Relaxed structures: Sc2SbTe

In Sc2SbTe, every Te atom was replaced by S or Se. Each began in the structure of Sc2SbTe, and the atoms and the lattice relaxed within its symmetry.

Sc2SbTe (R-3m), relaxed in PBEsol (VASP):
{"group": "R-3m", "cell": {"a": 4.108, "c": 20.17}, "sites": [["Sb", "3a", 0, 0, 0], ["Sc", "6c", 0, 0, 0.2535], ["Te", "3b", 0, 0, 0.5]]}

Sc2SbTe (R-3m), relaxed in GAM (VASP):
{"group": "R-3m", "cell": {"a": 4.187, "c": 20.678}, "sites": [["Sb", "3a", 0, 0, 0], ["Sc", "6c", 0, 0, 0.2551], ["Te", "3b", 0, 0, 0.5]]}

Sc2SbTe (R-3m), relaxed in LDA (SIESTA):
{"group": "R-3m", "cell": {"a": 4.075, "c": 20.018}, "sites": [["Sb", "3a", 0, 0, 0], ["Sc", "6c", 0, 0, 0.2537], ["Te", "3b", 0, 0, 0.5]]}

Sc2SbS (R-3m), relaxed in r2SCAN (VASP):
{"group": "R-3m", "cell": {"a": 3.891, "c": 19.573}, "sites": [["S", "3b", 0, 0, 0.5], ["Sb", "3a", 0, 0, 0], ["Sc", "6c", 0, 0, 0.2402]]}

Sc2SbS (R-3m), relaxed in GAM (VASP):
{"group": "R-3m", "cell": {"a": 3.839, "c": 20.177}, "sites": [["S", "3b", 0, 0, 0.5], ["Sb", "3a", 0, 0, 0], ["Sc", "6c", 0, 0, 0.237]]}

Sc2SbSe (R-3m), relaxed in GAM (VASP):
{"group": "R-3m", "cell": {"a": 4.016, "c": 20.107}, "sites": [["Sb", "3a", 0, 0, 0], ["Sc", "6c", 0, 0, 0.2446], ["Se", "3b", 0, 0, 0.5]]}

Sc2SbSe (R-3m), relaxed in LDA (SIESTA):
{"group": "R-3m", "cell": {"a": 3.921, "c": 19.408}, "sites": [["Sb", "3a", 0, 0, 0], ["Sc", "6c", 0, 0, 0.2448], ["Se", "3b", 0, 0, 0.5]]}

Sc2SbSe (R-3m), held on the lattice of Sc2SbTe, relaxed in r2SCAN (VASP):
{"group": "R-3m", "cell": {"a": 4.165, "c": 20.486}, "sites": [["Sb", "3a", 0, 0, 0], ["Sc", "6c", 0, 0, 0.2474], ["Se", "3b", 0, 0, 0.5]]}

Sc2SbSe (R-3m), held on the lattice of Sc2SbTe, relaxed in PBEsol (VASP):
{"group": "R-3m", "cell": {"a": 4.108, "c": 20.17}, "sites": [["Sb", "3a", 0, 0, 0], ["Sc", "6c", 0, 0, 0.2457], ["Se", "3b", 0, 0, 0.5]]}

Sc2SbSe (R-3m), held on the lattice of Sc2SbTe, relaxed in GAM (VASP):
{"group": "R-3m", "cell": {"a": 4.187, "c": 20.678}, "sites": [["Sb", "3a", 0, 0, 0], ["Sc", "6c", 0, 0, 0.2465], ["Se", "3b", 0, 0, 0.5]]}
